Relaxed structures: ZrCo5

In ZrCo5, a fraction x of the Co atoms was replaced by Fe. Every composition used one cell of 6 atoms with 5 of these sites, and the atoms and the lattice relaxed.

ZrCo5 (F-43m), spin-polarized, relaxed in MS1 (VASP):
{"group": "F-43m", "cell": {"a": 6.726}, "sites": [["Co", "4c", 0.25, 0.25, 0.25], ["Co", "16e", 0.1264, 0.1264, 0.6264], ["Zr", "4a", 0, 0, 0]]}

ZrCo5 (F-43m), spin-polarized, relaxed in r2SCAN+rVV10 (our DFT code):
{"group": "F-43m", "cell": {"a": 6.696}, "sites": [["Co", "4c", 0.25, 0.25, 0.25], ["Co", "16e", 0.1247, 0.1247, 0.6247], ["Zr", "4a", 0, 0, 0]]}

ZrFe3Co2 (Imm2), spin-polarized, relaxed in PBEsol (our DFT code):
{"group": "Imm2", "cell": {"a": 4.679, "b": 4.813, "c": 6.639}, "sites": [["Co", "4d", 0, 0.2495, 0.3738], ["Fe", "2b", 0, 0.5, 0.7575], ["Fe", "4c", 0.2481, 0, 0.622], ["Zr", "2a", 0, 0, 0.0011]]}

ZrFe3Co2 (Imm2), spin-polarized, relaxed in LDA (VASP):
{"group": "Imm2", "cell": {"a": 4.602, "b": 4.74, "c": 6.552}, "sites": [["Co", "4d", 0, 0.249, 0.3728], ["Fe", "2b", 0, 0.5, 0.76], ["Fe", "4c", 0.2475, 0, 0.6217], ["Zr", "2a", 0, 0, 0.0009]]}

ZrFe3Co2 (Imm2), spin-polarized, relaxed in r2SCAN-L (VASP):
{"group": "Imm2", "cell": {"a": 4.787, "b": 4.871, "c": 6.709}, "sites": [["Co", "4d", 0, 0.2501, 0.6256], ["Fe", "2b", 0, 0.5, 0.2453], ["Fe", "4c", 0.2484, 0, 0.3779], ["Zr", "2a", 0, 0, 0.9976]]}

ZrFe3Co2 (Imm2), spin-polarized, relaxed in MS1 (VASP):
{"group": "Imm2", "cell": {"a": 4.838, "b": 4.899, "c": 6.594}, "sites": [["Co", "4d", 0, 0.2515, 0.3736], ["Fe", "2b", 0, 0.5, 0.7562], ["Fe", "4c", 0.2491, 0, 0.6206], ["Zr", "2a", 0, 0, 0.0053]]}

ZrFe3Co2 (Imm2), spin-polarized, relaxed in r2SCAN+rVV10 (our DFT code):
{"group": "Imm2", "cell": {"a": 4.851, "b": 4.865, "c": 6.657}, "sites": [["Co", "4c", 0.2492, 0.5, 0.8766], ["Fe", "2b", 0, 0.5, 0.246], ["Fe", "4d", 0, 0.2486, 0.6235], ["Zr", "2a", 0, 0, 0.0039]]}

ZrFe3Co2 (Imm2), spin-polarized, relaxed in HSE06 (our DFT code):
{"group": "Imm2", "cell": {"a": 4.955, "b": 5.139, "c": 6.586}, "sites": [["Co", "4c", 0.2476, 0.5, 0.8793], ["Fe", "2b", 0, 0.5, 0.2382], ["Fe", "4d", 0, 0.25, 0.6233], ["Zr", "2a", 0, 0, 0.0067]]}

ZrFe4Co (R3m), spin-polarized, relaxed in PBEsol (our DFT code):
{"group": "R3m", "cell": {"a": 4.738, "c": 11.67}, "sites": [["Co", "3a", 0, 0, 0.375], ["Fe", "3a", 0, 0, 0.7505], ["Fe", "9b", 0.168, 0.336, 0.2079], ["Zr", "3a", 0, 0, 0.0008]]}

ZrFe5 (F-43m), spin-polarized, relaxed in PBEsol (our DFT code):
{"group": "F-43m", "cell": {"a": 6.725}, "sites": [["Fe", "4c", 0.25, 0.25, 0.25], ["Fe", "16e", 0.1242, 0.1242, 0.6242], ["Zr", "4a", 0, 0, 0]]}

ZrFe5 (F-43m), spin-polarized, relaxed in r2SCAN+rVV10 (our DFT code):
{"group": "F-43m", "cell": {"a": 6.853}, "sites": [["Fe", "4c", 0.25, 0.25, 0.25], ["Fe", "16e", 0.1245, 0.1245, 0.6245], ["Zr", "4a", 0, 0, 0]]}

ZrFe5 (F-43m), spin-polarized, relaxed in HSE06 (our DFT code):
{"group": "F-43m", "cell": {"a": 6.963}, "sites": [["Fe", "4c", 0.25, 0.25, 0.25], ["Fe", "16e", 0.1244, 0.1244, 0.6244], ["Zr", "4a", 0, 0, 0]]}
